Relaxed structures: SiC

A uniaxial stress strained SiC along [010]. Positive strain is tensile. The atoms and the rest of the lattice relaxed, so that the only stress is the imposed one.

SiC (Cm), relaxed in PBE (CP2K):
{"group": "Cm", "cell": {"a": 10.814, "b": 2.94, "c": 5.63, "beta": 100.52}, "sites": [["C", "2a", 0.0443, 0, 0.7167], ["C", "2a", 0.073, 0.5, 0.1321], ["C", "2a", 0.102, 0.5, 0.8619], ["C", "2a", 0.3995, 0.5, 0.6634], ["Si", "2a", 0.114, 0, 0.3561], ["Si", "2a", 0.2843, 0.5, 0.8856], ["Si", "2a", 0.3321, 0, 0.4906], ["Si", "2a", 0.4007, 0, 0.1435]]}

SiC (Cm), -0.8% uniaxial strain along [010], relaxed in PBEsol (GPAW):
{"group": "Cm", "cell": {"a": 10.854, "b": 2.88, "c": 5.614, "beta": 100.89}, "sites": [["C", "2a", 0.0982, 0, 0.333], ["C", "2a", 0.3993, 0, 0.1386], ["C", "2a", 0.4263, 0, 0.8707], ["C", "2a", 0.4557, 0.5, 0.2797], ["Si", "2a", 0.0974, 0.5, 0.8557], ["Si", "2a", 0.1683, 0.5, 0.5095], ["Si", "2a", 0.2181, 0, 0.1208], ["Si", "2a", 0.3868, 0.5, 0.6421]]}

SiC (Cm), -0.8% uniaxial strain along [010], relaxed in PBE (CP2K):
{"group": "Cm", "cell": {"a": 10.822, "b": 2.916, "c": 5.647, "beta": 100.58}, "sites": [["C", "2a", 0.0442, 0, 0.7187], ["C", "2a", 0.0731, 0.5, 0.1314], ["C", "2a", 0.1016, 0.5, 0.862], ["C", "2a", 0.3997, 0.5, 0.6641], ["Si", "2a", 0.1141, 0, 0.3555], ["Si", "2a", 0.284, 0.5, 0.8844], ["Si", "2a", 0.3322, 0, 0.4899], ["Si", "2a", 0.4011, 0, 0.144]]}

SiC (Cm), +0.8% uniaxial strain along [010], relaxed in PBEsol (GPAW):
{"group": "Cm", "cell": {"a": 10.811, "b": 2.926, "c": 5.592, "beta": 100.71}, "sites": [["C", "2a", 0.099, 0, 0.3341], ["C", "2a", 0.3985, 0, 0.1393], ["C", "2a", 0.4263, 0, 0.8701], ["C", "2a", 0.4556, 0.5, 0.2833], ["Si", "2a", 0.0984, 0.5, 0.8562], ["Si", "2a", 0.1682, 0.5, 0.508], ["Si", "2a", 0.2169, 0, 0.1163], ["Si", "2a", 0.3871, 0.5, 0.6427]]}

SiC (Cm), +0.8% uniaxial strain along [010], relaxed in PBE (CP2K):
{"group": "Cm", "cell": {"a": 10.801, "b": 2.963, "c": 5.617, "beta": 100.44}, "sites": [["C", "2a", 0.0444, 0, 0.715], ["C", "2a", 0.073, 0.5, 0.1325], ["C", "2a", 0.1024, 0.5, 0.8619], ["C", "2a", 0.3992, 0.5, 0.6629], ["Si", "2a", 0.1138, 0, 0.3562], ["Si", "2a", 0.2848, 0.5, 0.887], ["Si", "2a", 0.332, 0, 0.4913], ["Si", "2a", 0.4004, 0, 0.1431]]}

SiC (Cm), +1.6% uniaxial strain along [010], relaxed in PBEsol (GPAW):
{"group": "Cm", "cell": {"a": 10.805, "b": 2.95, "c": 5.575, "beta": 100.68}, "sites": [["C", "2a", 0.0993, 0, 0.3347], ["C", "2a", 0.3982, 0, 0.1394], ["C", "2a", 0.4263, 0, 0.8694], ["C", "2a", 0.4555, 0.5, 0.2852], ["Si", "2a", 0.0988, 0.5, 0.8567], ["Si", "2a", 0.1683, 0.5, 0.5073], ["Si", "2a", 0.2166, 0, 0.115], ["Si", "2a", 0.3871, 0.5, 0.6424]]}

SiC (Cm), +1.6% uniaxial strain along [010], relaxed in PBE (CP2K):
{"group": "Cm", "cell": {"a": 10.792, "b": 2.987, "c": 5.601, "beta": 100.4}, "sites": [["C", "2a", 0.0445, 0, 0.7132], ["C", "2a", 0.073, 0.5, 0.1333], ["C", "2a", 0.1027, 0.5, 0.8619], ["C", "2a", 0.399, 0.5, 0.6623], ["Si", "2a", 0.1138, 0, 0.3567], ["Si", "2a", 0.2851, 0.5, 0.8882], ["Si", "2a", 0.332, 0, 0.4919], ["Si", "2a", 0.3999, 0, 0.1425]]}

SiC (Cm), +1.6% uniaxial strain along [010], other dimensions held, relaxed in PBEsol (GPAW):
{"group": "Cm", "cell": {"a": 10.825, "b": 2.95, "c": 5.607, "beta": 100.76}, "sites": [["C", "2a", 0.0994, 0, 0.3349], ["C", "2a", 0.3985, 0, 0.1385], ["C", "2a", 0.4264, 0, 0.8698], ["C", "2a", 0.4558, 0.5, 0.2831], ["Si", "2a", 0.0987, 0.5, 0.8567], ["Si", "2a", 0.1678, 0.5, 0.508], ["Si", "2a", 0.2166, 0, 0.1156], ["Si", "2a", 0.3869, 0.5, 0.6434]]}

SiC (Cm), +1.6% uniaxial strain along [010], other dimensions held, relaxed in PBE (CP2K):
{"group": "Cm", "cell": {"a": 10.815, "b": 2.987, "c": 5.63, "beta": 100.52}, "sites": [["C", "2a", 0.0442, 0, 0.7148], ["C", "2a", 0.073, 0.5, 0.133], ["C", "2a", 0.1025, 0.5, 0.8627], ["C", "2a", 0.3989, 0.5, 0.6621], ["Si", "2a", 0.1139, 0, 0.3559], ["Si", "2a", 0.2851, 0.5, 0.8876], ["Si", "2a", 0.3323, 0, 0.4912], ["Si", "2a", 0.4001, 0, 0.1426]]}
